Relaxed structures: InGaSSe

In a sheet of InGaSSe, every In atom was replaced by Na, Ag, Au or Tl. Each began in the structure of InGaSSe, and the atoms and the in-plane lattice relaxed within its symmetry.

A sheet of NaGaSSe, unstable to distortion according to a learned potential, relaxed in PBEsol (GPAW):
4
Lattice="-1.7158 2.9718 0 -1.7158 -2.9718 0 0 0 18.1923" pbc="T T F"
S -1.716 -0.991 6.033
Ga 0 0 7.25
Na 0 0 10.296
Se -1.716 -0.991 12.408

A sheet of AgGaSSe, unstable to distortion according to a learned potential, relaxed in PBEsol (GPAW):
4
Lattice="-1.8727 3.2435 0 -1.8727 -3.2435 0 0 0 17.8089" pbc="T T F"
S -1.873 -1.081 6.489
Ga 0 0 7.524
Ag 0 0 10.016
Se -1.873 -1.081 11.221

A sheet of AuGaSSe, unstable to distortion according to a learned potential, relaxed in PBEsol (GPAW):
4
Lattice="-1.9001 3.2911 0 -1.9001 -3.2911 0 0 0 17.8089" pbc="T T F"
S -1.9 -1.097 6.544
Ga 0 0 7.548
Au 0 0 10.018
Se -1.9 -1.097 11.139

A sheet of TlGaSSe, relaxed in PBEsol (GPAW):
4
Lattice="-1.9045 3.2987 0 -1.9045 -3.2987 0 0 0 18.0463" pbc="T T F"
S -1.904 -1.1 6.511
Ga 0 0 7.505
Tl 0 0 10.105
Se -1.904 -1.1 11.584

A sheet of AuGaSSe, held on the lattice of InGaSSe, relaxed in PBEsol (GPAW):
4
Lattice="-1.887 3.2683 0 -1.887 -3.2683 0 0 0 18.0272" pbc="T T F"
S -1.887 -1.089 6.623
Ga 0 0 7.638
Au 0 0 10.108
Se -1.887 -1.089 11.271
